Orthorhombic Hf3TiZr4N2 from first principles

This crystal was derived from Hf2Zr2N (P4/mmm) by replacing 25% of the Hf by Ti in an ordered pattern.

How was it computed?
r2SCAN: meta-GGA DFT, gave the structure
HSE12: hybrid DFT, relaxed for itself
PBEsol: plane-wave DFT, relaxed for itself
PET-MAD-S 1.6: machine-learned potential, relaxed for itself

Computing times, on virtual CPUs of a shared AMD EPYC server
Method | k-points | One run
r2SCAN | 7×7×7 | 1.8 min on 1 CPU
PBEsol | 7×7×7 | 65 s on 1 CPU
HSE12 | 7×7×7 | 62 s on 12 CPUs
PET-MAD-S 1.6 | n/a | under 1 s on 1 CPU
One run is the wall time to compute the 10-atom cell from scratch, at fixed geometry with those k-points, plus any analysis of its bands, orbitals and charges, which differs between methods.

HSE12 tends to make a metal's bands too wide and its moments too large, so a GGA is often nearer to measurement. HSE12 is a refit of the screened hybrid HSE06, with more exact exchange. The density of states is a broadened average over interpolated bands, and can be 20% or more from the value at the Fermi level itself.

What does the calculation predict?
Property | r2SCAN | HSE12 | PBEsol | PET-MAD-S 1.6
Formation energy (eV/atom) | −0.772 | n/a | −0.780 | −0.744
Volume per atom (Å³) | 18.03 | 18.01 | 17.49 | 17.86
Bulk modulus (GPa) | n/a | n/a | 151 | 127
Density of states within 0.4 eV of E_F (states/eV per atom) | 0.83 | 0.63 | 0.86 | n/a
Shear modulus (GPa) | n/a | n/a | 80 | 60
Debye temperature from elasticity (K) | n/a | n/a | 374 | 327

It has no band gap in r2SCAN, and the states at the Fermi level are mainly Zr d and Hf d. It has none in HSE12 either.

What is known of its stability?
At 0 K, r2SCAN finds no imaginary vibration at the zone centre. Its r2SCAN energy of mixing from Hf2Zr2N and Ti2Zr2N in the P4/mmm structure is +7 meV/atom.

Where are the atoms?
The crystal is orthorhombic (Fmmm). Its primitive cell in POSCAR format:
Hf3TiZr4N2
1.0
-4.4976 4.3138 0
-4.4976 -4.3138 0
4.4976 0 4.6462
N Zr Ti Hf
2 4 1 3
Direct
0.2576 0.2424 0.5
0.7424 0.7576 0.5
0 0 0
0.5 0.5 0
0 0.5 0
0.5 0 0
0.5 0 0.5
0 0.5 0.5
0 0 0.5
0.5 0.5 0.5